Relaxed structures: TaNb2WO8

A uniaxial stress strained TaNb2WO8 along [010]. Positive strain is tensile. Indices refer to the conventional cell of the ordered crystal (P-1). The atoms and the rest of the lattice relaxed, so that the only stress is the imposed one.

TaNb2WO8 (P-1), -1% uniaxial strain along [010], relaxed in r2SCAN:
{"group": "P-1", "cell": {"a": 4.966, "b": 5.598, "c": 5.701, "alpha": 60.7, "beta": 89.86, "gamma": 90.0}, "sites": [["Nb", "1e", 0.5, 0.5, 0], ["Nb", "1g", 0, 0.5, 0.5], ["O", "2i", 0.214, 0.3539, 0.2838], ["O", "2i", 0.2228, 0.8629, 0.2817], ["O", "2i", 0.2828, 0.8622, 0.7865], ["O", "2i", 0.2865, 0.3506, 0.7857], ["Ta", "1b", 0, 0, 0.5], ["W", "1d", 0.5, 0, 0]]}

TaNb2WO8 (P-1), -1% uniaxial strain along [010], relaxed in PBEsol:
{"group": "P-1", "cell": {"a": 4.952, "b": 5.586, "c": 5.687, "alpha": 119.34, "beta": 90.13, "gamma": 90.01}, "sites": [["Nb", "1e", 0.5, 0.5, 0], ["Nb", "1g", 0, 0.5, 0.5], ["O", "2i", 0.2128, 0.3545, 0.7153], ["O", "2i", 0.221, 0.8612, 0.7165], ["O", "2i", 0.2847, 0.8623, 0.2124], ["O", "2i", 0.2875, 0.3493, 0.2127], ["Ta", "1b", 0, 0, 0.5], ["W", "1d", 0.5, 0, 0]]}

TaNb2WO8 (P-1), -2% uniaxial strain along [010], relaxed in r2SCAN:
{"group": "P-1", "cell": {"a": 4.978, "b": 5.542, "c": 5.698, "alpha": 61.0, "beta": 89.86, "gamma": 90.0}, "sites": [["Nb", "1e", 0.5, 0.5, 0], ["Nb", "1g", 0, 0.5, 0.5], ["O", "2i", 0.2147, 0.3546, 0.2832], ["O", "2i", 0.2235, 0.863, 0.2808], ["O", "2i", 0.2823, 0.8624, 0.7857], ["O", "2i", 0.2857, 0.351, 0.7852], ["Ta", "1b", 0, 0, 0.5], ["W", "1d", 0.5, 0, 0]]}

TaNb2WO8 (P-1), -2% uniaxial strain along [010], relaxed in PBEsol:
{"group": "P-1", "cell": {"a": 4.965, "b": 5.53, "c": 5.685, "alpha": 119.02, "beta": 90.12, "gamma": 90.01}, "sites": [["Nb", "1e", 0.5, 0.5, 0], ["Nb", "1g", 0, 0.5, 0.5], ["O", "2i", 0.2139, 0.3551, 0.7162], ["O", "2i", 0.2221, 0.8615, 0.7177], ["O", "2i", 0.284, 0.8625, 0.2131], ["O", "2i", 0.2866, 0.3497, 0.2133], ["Ta", "1b", 0, 0, 0.5], ["W", "1d", 0.5, 0, 0]]}

TaNb2WO8 (P-1), -3% uniaxial strain along [010], relaxed in r2SCAN:
{"group": "P-1", "cell": {"a": 4.99, "b": 5.485, "c": 5.696, "alpha": 118.7, "beta": 90.13, "gamma": 90.01}, "sites": [["Nb", "1e", 0.5, 0.5, 0], ["Nb", "1g", 0, 0.5, 0.5], ["O", "2i", 0.2153, 0.3552, 0.7174], ["O", "2i", 0.2242, 0.8631, 0.7199], ["O", "2i", 0.2817, 0.8627, 0.215], ["O", "2i", 0.2849, 0.3514, 0.2153], ["Ta", "1b", 0, 0, 0.5], ["W", "1d", 0.5, 0, 0]]}

TaNb2WO8 (P-1), -3% uniaxial strain along [010], relaxed in PBEsol:
{"group": "P-1", "cell": {"a": 4.978, "b": 5.473, "c": 5.682, "alpha": 118.72, "beta": 90.1, "gamma": 90.01}, "sites": [["Nb", "1e", 0.5, 0.5, 0], ["Nb", "1g", 0, 0.5, 0.5], ["O", "2i", 0.2149, 0.3558, 0.717], ["O", "2i", 0.2231, 0.8619, 0.7188], ["O", "2i", 0.2834, 0.8627, 0.2138], ["O", "2i", 0.2859, 0.3502, 0.2139], ["Ta", "1b", 0, 0, 0.5], ["W", "1d", 0.5, 0, 0]]}

TaNb2WO8 (P-1), -3% uniaxial strain along [010], other dimensions held, relaxed in r2SCAN:
{"group": "P-1", "cell": {"a": 4.952, "b": 5.485, "c": 5.662, "alpha": 118.87, "beta": 90.14, "gamma": 90.0}, "sites": [["Nb", "1e", 0.5, 0.5, 0], ["Nb", "1g", 0, 0.5, 0.5], ["O", "2i", 0.216, 0.3549, 0.7169], ["O", "2i", 0.2246, 0.8626, 0.719], ["O", "2i", 0.2811, 0.8624, 0.2142], ["O", "2i", 0.2842, 0.351, 0.2148], ["Ta", "1b", 0, 0, 0.5], ["W", "1d", 0.5, 0, 0]]}

TaNb2WO8 (P-1), -3% uniaxial strain along [010], other dimensions held, relaxed in PBEsol:
{"group": "P-1", "cell": {"a": 4.938, "b": 5.473, "c": 5.647, "alpha": 118.9, "beta": 90.16, "gamma": 90.0}, "sites": [["Nb", "1e", 0.5, 0.5, 0], ["Nb", "1g", 0, 0.5, 0.5], ["O", "2i", 0.2152, 0.3556, 0.7167], ["O", "2i", 0.2233, 0.8613, 0.7177], ["O", "2i", 0.2829, 0.8625, 0.2133], ["O", "2i", 0.2853, 0.3501, 0.2137], ["Ta", "1b", 0, 0, 0.5], ["W", "1d", 0.5, 0, 0]]}
